Computed properties of Cs2RuF2Br4 (I4/mmm)

The starting structure is a calculated one, made by putting other elements into a structure from the Materials Project or the Crystallography Open Database and relaxing it with the learned potential PET-OMat.

Method
The geometry is from HSE06 (VASP, 520 eV cutoff) under symmetry constraints. Values from r2SCAN (VASP) follow a separate relaxation.

Computing times, on virtual CPUs of a shared Intel Xeon server
Method | k-points | One run
HSE06 (VASP) | 2×2×2 | 3.9 min on 16 CPUs
r2SCAN (VASP) | 5×5×5 | 6.8 min on 16 CPUs
mBEEF (VASP) | 5×5×5 | 9.3 min on 8 CPUs
r2SCAN0 (VASP) | 2×2×2 | 7.5 min on 12 CPUs
One run is the wall time to compute the 9-atom cell from scratch, at fixed geometry with those k-points, plus any analysis of its bands, orbitals and charges, which differs between methods. Semilocal runs correct the energies, forces and stresses of HSE06 (VASP) and r2SCAN0 (VASP) for a coarse k-mesh, and a single run's time leaves them out.

A machine-learned potential finds that this structure, once disturbed, distorts and gains at least 7 meV per atom. The formation energy's elemental references include the Br2 molecule. The HSE06 k-mesh is coarse, which can put its gap about 0.05 eV off. The spins were started parallel, and another order may lie lower.

Structure
data_Cs2RuF2Br4
_symmetry_space_group_name_H-M 'I4/mmm'
_symmetry_Int_Tables_number 139
_cell_length_a 7.675
_cell_length_b 7.675
_cell_length_c 10.448
_cell_angle_alpha 90
_cell_angle_beta 90
_cell_angle_gamma 90
loop_
_atom_site_label
_atom_site_fract_x
_atom_site_fract_y
_atom_site_fract_z
F1 0 0 0.1799
Br1 0.2307 0.2307 0
Ru1 0 0 0
Cs1 0 0.5 0.25

Properties
Band gap (eV): HSE06 gives 2.38, r2SCAN gives 0.83
Formation energy (eV/atom): HSE06 gives −1.658, r2SCAN gives −1.752
Spin moment per atom (μB): HSE06 gives 0.22, r2SCAN gives 0.22
Volume per atom (Å³): HSE06 gives 34.20, r2SCAN gives 32.75

In HSE06 the valence edge is mainly Ru d and Br p; the conduction edge is mainly Ru d. r2SCAN0 typically makes a semiconductor's gap 0.7 eV too wide. The hybrid r2SCAN0 in the program VASP disagrees on the band gap, giving 3.38 eV. PBEsol in the program VASP disagrees on the band gap, giving 0.20 eV. PBEsol+DMFT in the program w2dynamics has no result, as its self-consistent loop didn't settle.

Stability
At 0 K, the machine-learned potential SevenNet-0 finds it unstable, with imaginary vibration at the zone centre (down to 33i cm⁻¹).